Relaxed structures: VB2

In VB2, one B atom in 36 was replaced by F or Te. All runs used one cell of 54 atoms, in which the atoms and the lattice relaxed.

VB2 (P-3m1), relaxed in r2SCAN:
{"group": "P-3m1", "cell": {"a": 2.985, "c": 3.013}, "sites": [["B", "2d", "1/3", "2/3", 0.4992], ["V", "1a", 0, 0, 0]]}

VB2 (P-3m1), relaxed in PBEsol:
{"group": "P-3m1", "cell": {"a": 2.981, "c": 2.988}, "sites": [["B", "2d", "1/3", "2/3", 0.4993], ["V", "1a", 0, 0, 0]]}

VB2 (P-3m1), relaxed in r2SCAN+SOC:
{"group": "P-3m1", "cell": {"a": 2.985, "c": 3.013}, "sites": [["B", "2d", "1/3", "2/3", 0.4991], ["V", "1a", 0, 0, 0]]}

VB2 (P-3m1), relaxed in HSE06:
{"group": "P-3m1", "cell": {"a": 2.975, "c": 2.981}, "sites": [["B", "2d", "1/3", "2/3", 0.4991], ["V", "1a", 0, 0, 0]]}

VB2 (P-3m1), relaxed in HISS+SOC:
{"group": "P-3m1", "cell": {"a": 2.961, "c": 2.959}, "sites": [["B", "2d", "1/3", "2/3", 0.4991], ["V", "1a", 0, 0, 0]]}

F substituting for B in VB2 (P-3m1), 1 in 36, relaxed in r2SCAN:
{"group": "R3m", "cell": {"a": 8.998, "c": 18.209}, "sites": [["B", "3a", 0, 0, 0.1349], ["B", "3a", 0, 0, 0.3065], ["B", "3a", 0, 0, 0.4735], ["B", "3a", 0, 0, 0.6388], ["B", "3a", 0, 0, 0.7982], ["B", "9b", 0.2147, 0.4294, 0.6475], ["B", "9b", 0.2202, 0.1101, 0.3069], ["B", "9b", 0.2208, 0.1104, 0.1376], ["B", "9b", 0.2218, 0.4436, 0.3063], ["B", "9b", 0.222, 0.4441, 0.1396], ["B", "9b", 0.2222, 0.1111, 0.8071], ["B", "18c", 0, 0.3329, 0.1398], ["B", "18c", 0.0006, 0.3336, 0.9736], ["F", "3a", 0, 0, 0.92], ["V", "9b", 0.0907, 0.5454, 0.5553], ["V", "9b", 0.1071, 0.5535, 0.723], ["V", "9b", 0.1093, 0.2186, 0.723], ["V", "9b", 0.1099, 0.555, 0.2238], ["V", "9b", 0.1102, 0.2204, 0.3896], ["V", "9b", 0.1106, 0.5553, 0.8893]]}

F substituting for B in VB2 (P-3m1), 1 in 36, relaxed in PBEsol:
{"group": "R3m", "cell": {"a": 8.982, "c": 18.039}, "sites": [["B", "3a", 0, 0, 0.135], ["B", "3a", 0, 0, 0.3065], ["B", "3a", 0, 0, 0.4735], ["B", "3a", 0, 0, 0.6389], ["B", "3a", 0, 0, 0.7996], ["B", "9b", 0.2153, 0.4307, 0.6467], ["B", "9b", 0.2202, 0.1101, 0.3069], ["B", "9b", 0.2206, 0.1103, 0.1376], ["B", "9b", 0.2218, 0.4436, 0.3064], ["B", "9b", 0.222, 0.111, 0.8073], ["B", "9b", 0.2221, 0.4441, 0.1396], ["B", "18c", 0, 0.3329, 0.1397], ["B", "18c", 0.0008, 0.3338, 0.9735], ["F", "3a", 0, 0, 0.9224], ["V", "9b", 0.091, 0.5455, 0.5551], ["V", "9b", 0.1069, 0.5534, 0.723], ["V", "9b", 0.1094, 0.2189, 0.7231], ["V", "9b", 0.1098, 0.5549, 0.2237], ["V", "9b", 0.1102, 0.2204, 0.3896], ["V", "9b", 0.111, 0.5555, 0.8893]]}

F substituting for B in VB2 (P-3m1), 1 in 36, relaxed in r2SCAN+SOC:
{"group": "R3m", "cell": {"a": 8.998, "c": 18.208}, "sites": [["B", "3a", 0, 0, 0.1349], ["B", "3a", 0, 0, 0.3065], ["B", "3a", 0, 0, 0.4735], ["B", "3a", 0, 0, 0.6388], ["B", "3a", 0, 0, 0.7983], ["B", "9b", 0.2147, 0.4294, 0.6475], ["B", "9b", 0.2202, 0.1101, 0.3069], ["B", "9b", 0.2207, 0.1104, 0.1376], ["B", "9b", 0.2218, 0.4436, 0.3063], ["B", "9b", 0.222, 0.4441, 0.1396], ["B", "9b", 0.2222, 0.1111, 0.8071], ["B", "18c", 0, 0.3329, 0.1398], ["B", "18c", 0.0006, 0.3336, 0.9736], ["F", "3a", 0, 0, 0.92], ["V", "9b", 0.0908, 0.5454, 0.5553], ["V", "9b", 0.1071, 0.5535, 0.723], ["V", "9b", 0.1093, 0.2186, 0.723], ["V", "9b", 0.1099, 0.555, 0.2238], ["V", "9b", 0.1102, 0.2204, 0.3896], ["V", "9b", 0.1106, 0.5553, 0.8893]]}

F substituting for B in VB2 (P-3m1), 1 in 36, relaxed in HSE06:
{"group": "R3m", "cell": {"a": 8.968, "c": 18.003}, "sites": [["B", "3a", 0, 0, 0.1347], ["B", "3a", 0, 0, 0.3066], ["B", "3a", 0, 0, 0.4735], ["B", "3a", 0, 0, 0.6386], ["B", "3a", 0, 0, 0.7974], ["B", "9b", 0.2154, 0.4308, 0.6473], ["B", "9b", 0.22, 0.11, 0.307], ["B", "9b", 0.2205, 0.1103, 0.1373], ["B", "9b", 0.2218, 0.4436, 0.3064], ["B", "9b", 0.222, 0.4439, 0.4738], ["B", "9b", 0.222, 0.444, 0.1397], ["B", "18c", 0, 0.3327, 0.1401], ["B", "18c", 0.0004, 0.3336, 0.9737], ["F", "3a", 0, 0, 0.9187], ["V", "9b", 0.091, 0.5455, 0.5556], ["V", "9b", 0.1064, 0.5532, 0.7231], ["V", "9b", 0.1094, 0.2189, 0.723], ["V", "9b", 0.1099, 0.555, 0.2239], ["V", "9b", 0.1102, 0.2205, 0.3895], ["V", "9b", 0.1103, 0.5551, 0.8894]]}

F substituting for B in VB2 (P-3m1), 1 in 36, relaxed in HISS+SOC:
{"group": "R3m", "cell": {"a": 8.927, "c": 17.884}, "sites": [["B", "3a", 0, 0, 0.1347], ["B", "3a", 0, 0, 0.3066], ["B", "3a", 0, 0, 0.4735], ["B", "3a", 0, 0, 0.6384], ["B", "3a", 0, 0, 0.7969], ["B", "9b", 0.2155, 0.4311, 0.6476], ["B", "9b", 0.2199, 0.11, 0.307], ["B", "9b", 0.2202, 0.1101, 0.1368], ["B", "9b", 0.2218, 0.4436, 0.4739], ["B", "9b", 0.2218, 0.4436, 0.3064], ["B", "9b", 0.222, 0.444, 0.1397], ["B", "18c", 0.0002, 0.3334, 0.9738], ["B", "18c", 0.0008, 0.334, 0.8069], ["F", "3a", 0, 0, 0.9182], ["V", "9b", 0.091, 0.5455, 0.5555], ["V", "9b", 0.1058, 0.5529, 0.7232], ["V", "9b", 0.1094, 0.2188, 0.7229], ["V", "9b", 0.1101, 0.555, 0.8895], ["V", "9b", 0.1102, 0.2205, 0.3896], ["V", "9b", 0.1103, 0.5551, 0.2239]]}

Te substituting for B in VB2 (P-3m1), 1 in 36, relaxed in r2SCAN:
{"group": "R3m", "cell": {"a": 9.103, "c": 18.424}, "sites": [["B", "3a", 0, 0, 0.1373], ["B", "3a", 0, 0, 0.3051], ["B", "3a", 0, 0, 0.4717], ["B", "3a", 0, 0, 0.639], ["B", "3a", 0, 0, 0.8071], ["B", "9b", 0.2012, 0.4023, 0.6394], ["B", "9b", 0.2196, 0.1098, 0.4737], ["B", "9b", 0.2197, 0.1098, 0.3054], ["B", "9b", 0.22, 0.11, 0.1368], ["B", "9b", 0.2216, 0.1108, 0.6391], ["B", "9b", 0.222, 0.444, 0.4728], ["B", "18c", 0.0002, 0.3322, 0.4722], ["B", "18c", 0.0023, 0.3411, 0.9722], ["Te", "3a", 0, 0, 0.9717], ["V", "9b", 0.0908, 0.5454, 0.7281], ["V", "9b", 0.091, 0.5455, 0.5492], ["V", "9b", 0.1083, 0.2167, 0.5538], ["V", "9b", 0.1086, 0.2172, 0.7239], ["V", "9b", 0.1105, 0.221, 0.3899], ["V", "9b", 0.1108, 0.5554, 0.8884]]}

Te substituting for B in VB2 (P-3m1), 1 in 36, relaxed in PBEsol:
{"group": "R3m", "cell": {"a": 9.089, "c": 18.224}, "sites": [["B", "3a", 0, 0, 0.1369], ["B", "3a", 0, 0, 0.3051], ["B", "3a", 0, 0, 0.4717], ["B", "3a", 0, 0, 0.6392], ["B", "3a", 0, 0, 0.8077], ["B", "9b", 0.2013, 0.4027, 0.6397], ["B", "9b", 0.2193, 0.1097, 0.3053], ["B", "9b", 0.2196, 0.1098, 0.4735], ["B", "9b", 0.22, 0.11, 0.1367], ["B", "9b", 0.2215, 0.1107, 0.6392], ["B", "9b", 0.222, 0.444, 0.473], ["B", "18c", 0.0001, 0.3321, 0.4722], ["B", "18c", 0.0027, 0.3413, 0.9722], ["Te", "3a", 0, 0, 0.9712], ["V", "9b", 0.0904, 0.5452, 0.5499], ["V", "9b", 0.091, 0.5455, 0.7272], ["V", "9b", 0.1084, 0.2168, 0.554], ["V", "9b", 0.1085, 0.217, 0.724], ["V", "9b", 0.1105, 0.221, 0.3898], ["V", "9b", 0.1111, 0.5555, 0.8882]]}

Te substituting for B in VB2 (P-3m1), 1 in 36, relaxed in r2SCAN+SOC:
{"group": "R3m", "cell": {"a": 9.103, "c": 18.419}, "sites": [["B", "3a", 0, 0, 0.1373], ["B", "3a", 0, 0, 0.3051], ["B", "3a", 0, 0, 0.4717], ["B", "3a", 0, 0, 0.639], ["B", "3a", 0, 0, 0.8071], ["B", "9b", 0.2011, 0.4023, 0.6394], ["B", "9b", 0.2196, 0.1098, 0.4737], ["B", "9b", 0.2197, 0.1098, 0.3054], ["B", "9b", 0.22, 0.11, 0.1368], ["B", "9b", 0.2217, 0.1108, 0.6392], ["B", "9b", 0.222, 0.444, 0.4728], ["B", "18c", 0.0002, 0.3322, 0.4722], ["B", "18c", 0.0023, 0.3411, 0.9722], ["Te", "3a", 0, 0, 0.9717], ["V", "9b", 0.0908, 0.5454, 0.7281], ["V", "9b", 0.0911, 0.5456, 0.5492], ["V", "9b", 0.1083, 0.2167, 0.5538], ["V", "9b", 0.1086, 0.2172, 0.7238], ["V", "9b", 0.1105, 0.221, 0.3899], ["V", "9b", 0.1108, 0.5554, 0.8885]]}

Te substituting for B in VB2 (P-3m1), 1 in 36, relaxed in HSE06:
{"group": "R3m", "cell": {"a": 9.078, "c": 18.166}, "sites": [["B", "3a", 0, 0, 0.1374], ["B", "3a", 0, 0, 0.305], ["B", "3a", 0, 0, 0.4716], ["B", "3a", 0, 0, 0.6389], ["B", "3a", 0, 0, 0.8069], ["B", "9b", 0.2013, 0.4026, 0.6393], ["B", "9b", 0.2188, 0.1094, 0.3054], ["B", "9b", 0.2196, 0.1098, 0.4737], ["B", "9b", 0.22, 0.11, 0.1369], ["B", "9b", 0.2217, 0.1108, 0.6392], ["B", "9b", 0.222, 0.4441, 0.4728], ["B", "18c", 0.0001, 0.3323, 0.4722], ["B", "18c", 0.0026, 0.3415, 0.9722], ["Te", "3a", 0, 0, 0.9721], ["V", "9b", 0.0906, 0.5453, 0.7269], ["V", "9b", 0.0913, 0.5457, 0.5504], ["V", "9b", 0.1085, 0.217, 0.5543], ["V", "9b", 0.1087, 0.2174, 0.7231], ["V", "9b", 0.1105, 0.5553, 0.8887], ["V", "9b", 0.1107, 0.2213, 0.3897]]}

Te substituting for B in VB2 (P-3m1), 1 in 36, relaxed in HISS+SOC:
{"group": "R3m", "cell": {"a": 9.037, "c": 18.016}, "sites": [["B", "3a", 0, 0, 0.1376], ["B", "3a", 0, 0, 0.305], ["B", "3a", 0, 0, 0.4716], ["B", "3a", 0, 0, 0.6387], ["B", "3a", 0, 0, 0.8065], ["B", "9b", 0.2014, 0.4028, 0.6393], ["B", "9b", 0.2185, 0.1093, 0.3054], ["B", "9b", 0.2196, 0.1098, 0.4738], ["B", "9b", 0.22, 0.11, 0.1369], ["B", "9b", 0.2216, 0.1108, 0.6393], ["B", "9b", 0.222, 0.444, 0.4728], ["B", "18c", 0.0002, 0.3324, 0.4722], ["B", "18c", 0.0025, 0.3415, 0.9721], ["Te", "3a", 0, 0, 0.9725], ["V", "9b", 0.0905, 0.5453, 0.7266], ["V", "9b", 0.0919, 0.5459, 0.5509], ["V", "9b", 0.1086, 0.2171, 0.5545], ["V", "9b", 0.1088, 0.2175, 0.7228], ["V", "9b", 0.1104, 0.5552, 0.8889], ["V", "9b", 0.1108, 0.2215, 0.3896]]}
